Mn4Co8AlSi3 (R-3m)

The starting structure is that of Mn4Fe8GeSi3 (R-3m), with Fe replaced by Co, Ge replaced by Si, and the Si on one of its sites replaced by Al.

Method
VASP relaxed the atoms and the lattice in PBE, with PBE PAW potentials (Al, Si, Mn_pv, Co), a 520 eV cutoff, Gaussian smearing of 0.1 eV and 8×8×8 k-points along the computed cell's own vectors. The spins are collinear and spin–orbit coupling is left out, so no moment has an orbital part. An atom's moment is the part within a sphere round it, so the atoms' moments needn't add up to the cell's. In a test, such moments on V to Ni lay typically 0.2 to 0.4 μB from measured ordered moments. In a test, a search of spin orders like the one below ended with antiparallel spins for three in four known antiferromagnets, and with parallel ones for seven in eight ferromagnets.

Computing times, on virtual CPUs of a shared Intel Xeon server
Method | k-points | Work | Runs | Total CPU time
PBE (VASP) | 8×8×8 | 1 cell of 16 atoms, relaxed | 4 | 8.2 h
A total includes any relaxation, mostly from another method's geometry, and further runs for band edges, spin states, other properties or references, whose cells and meshes can differ.

The PBE formation energy is against the pure elements, each relaxed by the same method, and has no fitted corrections. In a test on known compounds, such values lay typically 0.05 eV per atom from measured enthalpies, and over 0.18 in one case of ten. It doesn't show whether the crystal is stable against other compounds.

Structure
The crystal is trigonal (R-3m). Its 16-atom cell in extended XYZ format, in Å:
16
Lattice="-3.9899 0 0 1.995 -3.4554 0 1.995 1.1518 13.0284" pbc="T T T"
Al 0 0 0
Si 0 -2.304 3.264
Si 0 0 9.765
Si 1.995 -1.152 6.514
Mn 1.995 -1.152 11.405
Mn -1.995 -1.152 1.623
Mn 0 -2.304 8.128
Mn 0 0 4.9
Co 0 -2.304 10.53
Co 0 -2.304 0.869
Co 0 0 7.329
Co -1.995 -1.152 4.085
Co 1.995 -1.152 8.944
Co 0 0 12.159
Co 0 -2.304 5.7
Co 0 0 2.499

Spin moments in μB, in the same order of atoms:
PBE: −0.04 −0.03 −0.03 −0.03 2.87 2.87 2.94 2.94 0.92 0.97 1.00 0.95 0.95 0.97 1.00 0.92

Results
Net spin moment of the 16-atom cell: PBE gives 19.00 μB
Formation energy: PBE gives −0.430 eV/atom
Volume: PBE gives 11.23 Å³ per atom

In PBE the state given has parallel spins, and no gap or one of under 0.1 eV. Its spins started with sizes of 4 μB on Mn and 2.5 μB on Co. The crystal was first relaxed from a start with parallel spins, and two other patterns of signs were then tried at that geometry. The first state is the one given. The nearest other had antiparallel spins that cancel, and lay 81 meV per atom of Co or Mn above it. An order that wasn't tried may lie lower. The relaxation kept the symmetry of the atoms and their starting spins. Any distortions of under 0.02 Å were then averaged out.